HfCuAg (I4mm)

This crystal was built from HfAuAg (I4mm) by replacing Au by Cu.

r2SCAN: meta-GGA DFT (our DFT code), gave the structure
PBEsol: plane-wave DFT (our DFT code), relaxed for itself

Computing times, on virtual CPUs of a shared AMD EPYC server
Method | k-points | One run
r2SCAN (our DFT code) | 10×10×10 | 42 s on 1 CPU
r2SCAN (VASP) | 10×10×10 | not given
PBEsol (our DFT code) | 10×10×10 | 25 s on 1 CPU
LAK (VASP) | 10×10×10 | not given
HSE06 (our DFT code) | 8×8×8 | 63 s on 2 CPUs
HSE12s (our DFT code) | 8×8×8 | 73 s on 2 CPUs
One run is the wall time to compute the 3-atom cell from scratch, at fixed geometry with those k-points, plus any analysis of its bands, orbitals and charges, which differs between methods.

The plasma energy is the unscreened one, from the bands' slopes on the Fermi surface, which was sampled on a fine grid of its own, and not on the k-mesh. It is not the plasmon's energy, which is shifted by transitions between bands. Among metals that have been measured, Drude fits to optical data mostly come within 10% of such values for simple and noble metals. They are up to about 40% lower for transition metals and their compounds, and lower still for strongly correlated ones. The mean over directions is a root mean square. Spin-orbit coupling can matter with Hf: in tests on metals with 5d elements, it lowered the plasma energy by 5% typically and 17% at most. The product ρλ of resistivity and mean free path follows from the Fermi surface alone, which was sampled on a fine grid of its own, and not on the k-mesh. It assumes one mean free path λ for all electrons, and gives neither ρ nor λ by itself. The smaller it is, the less resistivity a thin film's or wire's surfaces add. As a guide to real films it is rough: among metals that have been measured, fits to resistivity against thickness match it for some, and are larger for most, at times tenfold. The mean over directions is a harmonic one, and can be far from the value in any one direction: here the values in the basal plane and along c differ by a factor of up to 2.7. Spin-orbit coupling can matter with Hf: in tests on W and Pt, it raised ρλ by 10 to 25%.

The crystal is tetragonal, I4mm (No. 107), with a = 3.366 Å, c = 8.811 Å. Its sites are Ag 2a (0, 0, 0.680); Hf 2a (0, 0, 0.995); Cu 2a (0, 0, 0.332).

At 0 K, PBEsol finds an imaginary vibration in a supercell of 192 atoms, which may only come from too few k-points.

Method | Formation energy (eV/atom) | Volume per atom (Å³) | Drude plasma energy (mean over directions), in eV | Resistivity times mean free path, ρλ (mean over directions), in 10⁻¹⁶ Ω m²
r2SCAN | −0.018 | 16.64 | 3.09 | 19.5
PBEsol | −0.064 | 16.30 | 3.08 | 19.2

It has no band gap in r2SCAN, and the states at the Fermi level are mainly Hf d. It has none in HSE12s either.